Relaxed structures: Ge3Si3N8

One point defect at a time was put into Ge3Si3N8: N-on-Si antisite; Ge-on-Si antisite. The perfect cell has 28 atoms. Its lattice was held, and the atoms relaxed.

A neutral N-on-Si antisite in Ge3Si3N8 (P-6), 28-atom cell, spin-polarized, relaxed in PBE (VASP):
28
Lattice="0 0 -6.0294 3.943 -6.8295 0 -3.943 -6.8295 0" pbc="T T T"
N 2.408 -8.881 -5.997
N -0.025 -4.495 -6.014
Si -0.323 -10.938 -4.522
N -2.548 -9.125 -4.522
N -0.198 -9.107 -4.522
N -1.32 -8.364 -4.522
Si 1.576 -8.399 -4.522
N 1.5 -6.687 -4.522
N -2.664 -4.757 -4.522
N -1.071 -11.335 -2.999
N 2.408 -8.881 -3.047
Ge 1.392 -5.669 -3.003
Ge -1.723 -5.278 -3.01
N -0.025 -4.495 -3.03
Ge 0.271 -2.688 -3.015
N -1.253 -7.033 -2.905
Si -0.259 -10.846 -1.507
N -0.002 -9.118 -1.507
Si 1.612 -8.445 -1.507
Si -1.351 -7.983 -1.507
N 1.564 -6.71 -1.507
N -2.634 -4.726 -1.507
N 1.104 -2.094 -1.507
N -1.253 -7.033 -0.11
N -1.071 -11.335 -0.016
Ge 1.392 -5.669 -0.012
Ge -1.723 -5.278 -0.005
Ge 0.271 -2.688 0

A neutral Ge-on-Si antisite in Ge3Si3N8 (P-6), 28-atom cell, relaxed in PBE (VASP):
28
Lattice="0 0 -6.0294 3.943 -6.8295 0 -3.943 -6.8295 0" pbc="T T T"
N -1.047 -11.309 -6.028
Si -0.239 -10.871 -4.522
N 0.069 -9.166 -4.522
Si 1.652 -8.465 -4.522
Ge -1.356 -8.009 -4.522
N 1.511 -6.726 -4.522
N -2.641 -4.841 -4.522
N 1.047 -2.167 -4.522
N -1.047 -11.309 -3.016
N 2.425 -8.913 -3.005
Ge 1.46 -5.677 -3.013
Ge -1.703 -5.236 -3
N 0 -4.553 -3.01
Ge 0.227 -2.732 -3.003
N -1.371 -7.054 -2.946
Si -0.264 -10.826 -1.507
N -0.013 -9.099 -1.507
Si 1.614 -8.459 -1.507
Si -1.38 -8.02 -1.507
N 1.543 -6.72 -1.507
N -2.641 -4.749 -1.507
N 1.117 -2.159 -1.507
N -1.371 -7.054 -0.069
N 2.425 -8.913 -0.01
Ge 1.46 -5.677 -0.002
Ge -1.703 -5.236 -0.014
N 0 -4.553 -0.005
Ge 0.227 -2.732 -0.012
